Relaxed structures: ScAs

Hydrostatic pressure was applied to ScAs. The atoms and the lattice relaxed at each pressure.

ScAs (Fm-3m), at 2 GPa, relaxed in PBEsol (our DFT code):
{"group": "Fm-3m", "cell": {"a": 5.374}, "sites": [["As", "4b", 0, 0, 0.5], ["Sc", "4a", 0, 0, 0]]}

ScAs (Fm-3m), at 2 GPa, relaxed in PBE (VASP):
{"group": "Fm-3m", "cell": {"a": 5.448}, "sites": [["As", "4b", 0, 0, 0.5], ["Sc", "4a", 0, 0, 0]]}

ScAs (Fm-3m), at 2 GPa, relaxed in r2SCAN (our DFT code):
{"group": "Fm-3m", "cell": {"a": 5.437}, "sites": [["As", "4b", 0, 0, 0.5], ["Sc", "4a", 0, 0, 0]]}

ScAs (Fm-3m), at 2 GPa, relaxed in PW91 (SIESTA):
{"group": "Fm-3m", "cell": {"a": 5.451}, "sites": [["As", "4b", 0, 0, 0.5], ["Sc", "4a", 0, 0, 0]]}

ScAs (Fm-3m), at 4 GPa, relaxed in PBEsol (our DFT code):
{"group": "Fm-3m", "cell": {"a": 5.339}, "sites": [["As", "4b", 0, 0, 0.5], ["Sc", "4a", 0, 0, 0]]}

ScAs (Fm-3m), at 4 GPa, relaxed in PBE (VASP):
{"group": "Fm-3m", "cell": {"a": 5.411}, "sites": [["As", "4b", 0, 0, 0.5], ["Sc", "4a", 0, 0, 0]]}

ScAs (Fm-3m), at 4 GPa, relaxed in r2SCAN (our DFT code):
{"group": "Fm-3m", "cell": {"a": 5.402}, "sites": [["As", "4b", 0, 0, 0.5], ["Sc", "4a", 0, 0, 0]]}

ScAs (Fm-3m), at 4 GPa, relaxed in PW91 (SIESTA):
{"group": "Fm-3m", "cell": {"a": 5.414}, "sites": [["As", "4b", 0, 0, 0.5], ["Sc", "4a", 0, 0, 0]]}

ScAs (Fm-3m), at 8 GPa, relaxed in PBEsol (our DFT code):
{"group": "Fm-3m", "cell": {"a": 5.278}, "sites": [["As", "4b", 0, 0, 0.5], ["Sc", "4a", 0, 0, 0]]}

ScAs (Fm-3m), at 8 GPa, relaxed in PBE (VASP):
{"group": "Fm-3m", "cell": {"a": 5.345}, "sites": [["As", "4b", 0, 0, 0.5], ["Sc", "4a", 0, 0, 0]]}

ScAs (Fm-3m), at 8 GPa, relaxed in r2SCAN (our DFT code):
{"group": "Fm-3m", "cell": {"a": 5.339}, "sites": [["As", "4b", 0, 0, 0.5], ["Sc", "4a", 0, 0, 0]]}

ScAs (Fm-3m), at 8 GPa, relaxed in PW91 (SIESTA):
{"group": "Fm-3m", "cell": {"a": 5.349}, "sites": [["As", "4b", 0, 0, 0.5], ["Sc", "4a", 0, 0, 0]]}
